Relaxed structures: Sc2HfCu

A uniaxial stress strained Sc2HfCu along [001]. Positive strain is tensile. Indices refer to the conventional cell of the ordered crystal (P4/mmm). The atoms and the rest of the lattice relaxed, so that the only stress is the imposed one.

Sc2HfCu (P4/mmm), relaxed in LDA (GPAW):
{"group": "P4/mmm", "cell": {"a": 3.099, "c": 7.724}, "sites": [["Cu", "1d", 0.5, 0.5, 0.5], ["Hf", "1c", 0.5, 0.5, 0], ["Sc", "2g", 0, 0, 0.2839]]}

Sc2HfCu (P4/mmm), relaxed in HSE06 (our DFT code):
{"group": "P4/mmm", "cell": {"a": 3.198, "c": 8.045}, "sites": [["Cu", "1d", 0.5, 0.5, 0.5], ["Hf", "1c", 0.5, 0.5, 0], ["Sc", "2g", 0, 0, 0.2873]]}

Sc2HfCu (P4/mmm), relaxed in HSE12s+SOC (our DFT code):
{"group": "P4/mmm", "cell": {"a": 3.209, "c": 8.055}, "sites": [["Cu", "1d", 0.5, 0.5, 0.5], ["Hf", "1c", 0.5, 0.5, 0], ["Sc", "2g", 0, 0, 0.2864]]}

Sc2HfCu (P4/mmm), -1% uniaxial strain along [001], relaxed in r2SCAN (our DFT code):
{"group": "P4/mmm", "cell": {"a": 3.175, "c": 7.942}, "sites": [["Cu", "1d", 0.5, 0.5, 0.5], ["Hf", "1c", 0.5, 0.5, 0], ["Sc", "2g", 0, 0, 0.2869]]}

Sc2HfCu (P4/mmm), -1% uniaxial strain along [001], relaxed in PBEsol (our DFT code):
{"group": "P4/mmm", "cell": {"a": 3.144, "c": 7.793}, "sites": [["Cu", "1d", 0.5, 0.5, 0.5], ["Hf", "1c", 0.5, 0.5, 0], ["Sc", "2g", 0, 0, 0.284]]}

Sc2HfCu (P4/mmm), -1% uniaxial strain along [001], relaxed in BEEF-vdW (VASP):
{"group": "P4/mmm", "cell": {"a": 3.196, "c": 7.915}, "sites": [["Cu", "1d", 0.5, 0.5, 0.5], ["Hf", "1c", 0.5, 0.5, 0], ["Sc", "2g", 0, 0, 0.2813]]}

Sc2HfCu (P4/mmm), -1% uniaxial strain along [001], relaxed in LDA (GPAW):
{"group": "P4/mmm", "cell": {"a": 3.11, "c": 7.65}, "sites": [["Cu", "1d", 0.5, 0.5, 0.5], ["Hf", "1c", 0.5, 0.5, 0], ["Sc", "2g", 0, 0, 0.2839]]}

Sc2HfCu (P4/mmm), -1% uniaxial strain along [001], relaxed in HSE06 (our DFT code):
{"group": "P4/mmm", "cell": {"a": 3.207, "c": 7.964}, "sites": [["Cu", "1d", 0.5, 0.5, 0.5], ["Hf", "1c", 0.5, 0.5, 0], ["Sc", "2g", 0, 0, 0.2872]]}

Sc2HfCu (P4/mmm), -1% uniaxial strain along [001], relaxed in HSE12s+SOC (our DFT code):
{"group": "P4/mmm", "cell": {"a": 3.218, "c": 7.973}, "sites": [["Cu", "1d", 0.5, 0.5, 0.5], ["Hf", "1c", 0.5, 0.5, 0], ["Sc", "2g", 0, 0, 0.2864]]}

Sc2HfCu (P4/mmm), -0.5% uniaxial strain along [001], relaxed in r2SCAN (our DFT code):
{"group": "P4/mmm", "cell": {"a": 3.17, "c": 7.982}, "sites": [["Cu", "1d", 0.5, 0.5, 0.5], ["Hf", "1c", 0.5, 0.5, 0], ["Sc", "2g", 0, 0, 0.287]]}

Sc2HfCu (P4/mmm), -0.5% uniaxial strain along [001], relaxed in PBEsol (our DFT code):
{"group": "P4/mmm", "cell": {"a": 3.138, "c": 7.833}, "sites": [["Cu", "1d", 0.5, 0.5, 0.5], ["Hf", "1c", 0.5, 0.5, 0], ["Sc", "2g", 0, 0, 0.284]]}

Sc2HfCu (P4/mmm), -0.5% uniaxial strain along [001], relaxed in BEEF-vdW (VASP):
{"group": "P4/mmm", "cell": {"a": 3.19, "c": 7.955}, "sites": [["Cu", "1d", 0.5, 0.5, 0.5], ["Hf", "1c", 0.5, 0.5, 0], ["Sc", "2g", 0, 0, 0.2813]]}

Sc2HfCu (P4/mmm), -0.5% uniaxial strain along [001], relaxed in LDA (GPAW):
{"group": "P4/mmm", "cell": {"a": 3.104, "c": 7.688}, "sites": [["Cu", "1d", 0.5, 0.5, 0.5], ["Hf", "1c", 0.5, 0.5, 0], ["Sc", "2g", 0, 0, 0.2839]]}

Sc2HfCu (P4/mmm), -0.5% uniaxial strain along [001], relaxed in HSE06 (our DFT code):
{"group": "P4/mmm", "cell": {"a": 3.203, "c": 8.005}, "sites": [["Cu", "1d", 0.5, 0.5, 0.5], ["Hf", "1c", 0.5, 0.5, 0], ["Sc", "2g", 0, 0, 0.2872]]}

Sc2HfCu (P4/mmm), -0.5% uniaxial strain along [001], relaxed in HSE12s+SOC (our DFT code):
{"group": "P4/mmm", "cell": {"a": 3.214, "c": 8.014}, "sites": [["Cu", "1d", 0.5, 0.5, 0.5], ["Hf", "1c", 0.5, 0.5, 0], ["Sc", "2g", 0, 0, 0.2864]]}

Sc2HfCu (P4/mmm), +0.5% uniaxial strain along [001], relaxed in r2SCAN (our DFT code):
{"group": "P4/mmm", "cell": {"a": 3.16, "c": 8.062}, "sites": [["Cu", "1d", 0.5, 0.5, 0.5], ["Hf", "1c", 0.5, 0.5, 0], ["Sc", "2g", 0, 0, 0.2872]]}

Sc2HfCu (P4/mmm), +0.5% uniaxial strain along [001], relaxed in PBEsol (our DFT code):
{"group": "P4/mmm", "cell": {"a": 3.128, "c": 7.912}, "sites": [["Cu", "1d", 0.5, 0.5, 0.5], ["Hf", "1c", 0.5, 0.5, 0], ["Sc", "2g", 0, 0, 0.2841]]}

Sc2HfCu (P4/mmm), +0.5% uniaxial strain along [001], relaxed in BEEF-vdW (VASP):
{"group": "P4/mmm", "cell": {"a": 3.179, "c": 8.034}, "sites": [["Cu", "1d", 0.5, 0.5, 0.5], ["Hf", "1c", 0.5, 0.5, 0], ["Sc", "2g", 0, 0, 0.2814]]}

Sc2HfCu (P4/mmm), +0.5% uniaxial strain along [001], relaxed in LDA (GPAW):
{"group": "P4/mmm", "cell": {"a": 3.093, "c": 7.765}, "sites": [["Cu", "1d", 0.5, 0.5, 0.5], ["Hf", "1c", 0.5, 0.5, 0], ["Sc", "2g", 0, 0, 0.284]]}

Sc2HfCu (P4/mmm), +0.5% uniaxial strain along [001], relaxed in HSE06 (our DFT code):
{"group": "P4/mmm", "cell": {"a": 3.193, "c": 8.085}, "sites": [["Cu", "1d", 0.5, 0.5, 0.5], ["Hf", "1c", 0.5, 0.5, 0], ["Sc", "2g", 0, 0, 0.2873]]}

Sc2HfCu (P4/mmm), +0.5% uniaxial strain along [001], relaxed in HSE12s+SOC (our DFT code):
{"group": "P4/mmm", "cell": {"a": 3.204, "c": 8.094}, "sites": [["Cu", "1d", 0.5, 0.5, 0.5], ["Hf", "1c", 0.5, 0.5, 0], ["Sc", "2g", 0, 0, 0.2863]]}

Sc2HfCu (P4/mmm), +1% uniaxial strain along [001], relaxed in r2SCAN (our DFT code):
{"group": "P4/mmm", "cell": {"a": 3.155, "c": 8.102}, "sites": [["Cu", "1d", 0.5, 0.5, 0.5], ["Hf", "1c", 0.5, 0.5, 0], ["Sc", "2g", 0, 0, 0.2872]]}

Sc2HfCu (P4/mmm), +1% uniaxial strain along [001], relaxed in PBEsol (our DFT code):
{"group": "P4/mmm", "cell": {"a": 3.123, "c": 7.951}, "sites": [["Cu", "1d", 0.5, 0.5, 0.5], ["Hf", "1c", 0.5, 0.5, 0], ["Sc", "2g", 0, 0, 0.2842]]}

Sc2HfCu (P4/mmm), +1% uniaxial strain along [001], relaxed in BEEF-vdW (VASP):
{"group": "P4/mmm", "cell": {"a": 3.174, "c": 8.074}, "sites": [["Cu", "1d", 0.5, 0.5, 0.5], ["Hf", "1c", 0.5, 0.5, 0], ["Sc", "2g", 0, 0, 0.2813]]}

Sc2HfCu (P4/mmm), +1% uniaxial strain along [001], relaxed in HSE06 (our DFT code):
{"group": "P4/mmm", "cell": {"a": 3.188, "c": 8.125}, "sites": [["Cu", "1d", 0.5, 0.5, 0.5], ["Hf", "1c", 0.5, 0.5, 0], ["Sc", "2g", 0, 0, 0.2873]]}

Sc2HfCu (P4/mmm), +1% uniaxial strain along [001], relaxed in HSE12s+SOC (our DFT code):
{"group": "P4/mmm", "cell": {"a": 3.2, "c": 8.135}, "sites": [["Cu", "1d", 0.5, 0.5, 0.5], ["Hf", "1c", 0.5, 0.5, 0], ["Sc", "2g", 0, 0, 0.2862]]}

Sc2HfCu (P4/mmm), +1% uniaxial strain along [001], other dimensions held, relaxed in r2SCAN (our DFT code):
{"group": "P4/mmm", "cell": {"a": 3.165, "c": 8.102}, "sites": [["Cu", "1d", 0.5, 0.5, 0.5], ["Hf", "1c", 0.5, 0.5, 0], ["Sc", "2g", 0, 0, 0.2873]]}

Sc2HfCu (P4/mmm), +1% uniaxial strain along [001], other dimensions held, relaxed in PBEsol (our DFT code):
{"group": "P4/mmm", "cell": {"a": 3.133, "c": 7.951}, "sites": [["Cu", "1d", 0.5, 0.5, 0.5], ["Hf", "1c", 0.5, 0.5, 0], ["Sc", "2g", 0, 0, 0.2842]]}

Sc2HfCu (P4/mmm), +1% uniaxial strain along [001], other dimensions held, relaxed in BEEF-vdW (VASP):
{"group": "P4/mmm", "cell": {"a": 3.185, "c": 8.074}, "sites": [["Cu", "1d", 0.5, 0.5, 0.5], ["Hf", "1c", 0.5, 0.5, 0], ["Sc", "2g", 0, 0, 0.2813]]}

Sc2HfCu (P4/mmm), +1% uniaxial strain along [001], other dimensions held, relaxed in LDA (GPAW):
{"group": "P4/mmm", "cell": {"a": 3.098, "c": 7.804}, "sites": [["Cu", "1d", 0.5, 0.5, 0.5], ["Hf", "1c", 0.5, 0.5, 0], ["Sc", "2g", 0, 0, 0.2841]]}

Sc2HfCu (P4/mmm), +1% uniaxial strain along [001], other dimensions held, relaxed in HSE06 (our DFT code):
{"group": "P4/mmm", "cell": {"a": 3.198, "c": 8.125}, "sites": [["Cu", "1d", 0.5, 0.5, 0.5], ["Hf", "1c", 0.5, 0.5, 0], ["Sc", "2g", 0, 0, 0.2873]]}

Sc2HfCu (P4/mmm), +1% uniaxial strain along [001], other dimensions held, relaxed in HSE12s+SOC (our DFT code):
{"group": "P4/mmm", "cell": {"a": 3.209, "c": 8.135}, "sites": [["Cu", "1d", 0.5, 0.5, 0.5], ["Hf", "1c", 0.5, 0.5, 0], ["Sc", "2g", 0, 0, 0.2862]]}
